Relaxed structures: GaSb

A uniaxial stress strained GaSb along [110]. Positive strain is tensile. The atoms and the rest of the lattice relaxed, so that the only stress is the imposed one.

GaSb (I-4m2), -0.75% uniaxial strain along [110], relaxed in PBEsol (VASP):
{"group": "F222", "cell": {"a": 3.073, "b": 7.659, "c": 7.728}, "sites": [["Ga", "4d", 0.25, 0.25, 0.75], ["Sb", "4a", 0, 0, 0]]}

GaSb (I-4m2), -1.5% uniaxial strain along [110], relaxed in PBEsol (VASP):
{"group": "F222", "cell": {"a": 3.08, "b": 7.601, "c": 7.739}, "sites": [["Ga", "4d", 0.25, 0.25, 0.75], ["Sb", "4a", 0, 0, 0]]}

GaSb (I-4m2), -2.25% uniaxial strain along [110], relaxed in PBEsol (VASP):
{"group": "F222", "cell": {"a": 3.091, "b": 7.543, "c": 7.745}, "sites": [["Ga", "4d", 0.25, 0.25, 0.75], ["Sb", "4a", 0, 0, 0]]}

GaSb (I-4m2), -2.25% uniaxial strain along [110], other dimensions held, relaxed in PBEsol (VASP):
{"group": "F222", "cell": {"a": 3.069, "b": 7.543, "c": 7.716}, "sites": [["Ga", "4d", 0.25, 0.25, 0.75], ["Sb", "4a", 0, 0, 0]]}
